Pt4CoNi5 (P4/mmm)

Pt4CoNi5 was modelled from Pt4PdNi5 (P4/mmm) by replacing Pd by Co.

How was it computed?
Structure relaxed by PBEsol in the program VASP. Also run on that structure: the hybrid HSEsol (our DFT code). Relaxed separately: r2SCAN (our DFT code).

Computing times, on virtual CPUs of a shared AMD EPYC server
Method | k-points | One run
PBEsol (VASP) | 13×13×2 | not given
r2SCAN (our DFT code) | 13×13×2 | 91 s on 1 CPU
HSEsol (our DFT code) | 12×12×2 | 67 s on 16 CPUs
PBEsol+DMFT (w2dynamics) | 14×14×2 | not given
One run is the wall time to compute the 10-atom cell from scratch, at fixed geometry with those k-points, plus any analysis of its bands, orbitals and charges, which differs between methods. DMFT's k-points and times are for primitive cells, which can have fewer atoms, and one run covers its bands and all the iterations of its loop.

The anisotropy is the energy with the spins across an axis, as a mean over such directions, less that with them along it. Here that axis is the crystal's main axis of symmetry. It is the spin-orbit part alone, with no dipolar or shape energy, for a perfectly ordered crystal at 0 K, from the magnetic force theorem on a finer k-mesh than the one listed (in the first method, 24×24×4). In tests on 17 metals, PBEsol gave the measured sign for 16, but came within a factor of two for only 10. HSEsol tends to make a metal's bands too wide and its moments too large, so a GGA is often nearer to measurement. HSEsol is HSE06's screened hybrid on PBEsol in place of PBE. The spins were started parallel, and another order may lie lower.

Where are the atoms?
Tetragonal, P4/mmm (No. 123), with a = 2.658 Å, c = 17.530 Å
Ni 1a (0, 0, 0), 2g (0, 0, 0.2056), 2g (0, 0, 0.4123)
Co 1d (1/2, 1/2, 1/2)
Pt 2h (1/2, 1/2, 0.1029), 2h (1/2, 1/2, 0.3082)

What does the calculation predict?
Formation energy (eV/atom): PBEsol gives −0.053, r2SCAN gives −0.087
Spin moment per atom (μB): PBEsol gives 0.63, HSEsol gives 0.84, r2SCAN gives 0.75
Volume per atom (Å³): PBEsol gives 12.39, r2SCAN gives 12.65
Magnetocrystalline anisotropy (positive for an easy axis), in meV/atom: PBEsol gives 0.379, r2SCAN gives 0.126

It has no band gap in PBEsol, and the states at the Fermi level are mainly Ni d and Pt d. It has none in HSEsol either. Dynamical mean-field theory (PBEsol+DMFT in w2dynamics; U = 7.3 eV and J = 0.88 eV on Co d; U = 8.5 eV and J = 0.93 eV on Ni d) describes the paramagnet at 600 K. Such results depend on U and J. The paramagnet is a metal whose quasiparticles are damped, so its mass enhancement is rough. It has a mass enhancement of 2.5 and unscreened d moments of up to 1.5 μB.

What is known of its stability?
At 0 K, PBEsol in our DFT code finds no imaginary vibration at the zone centre.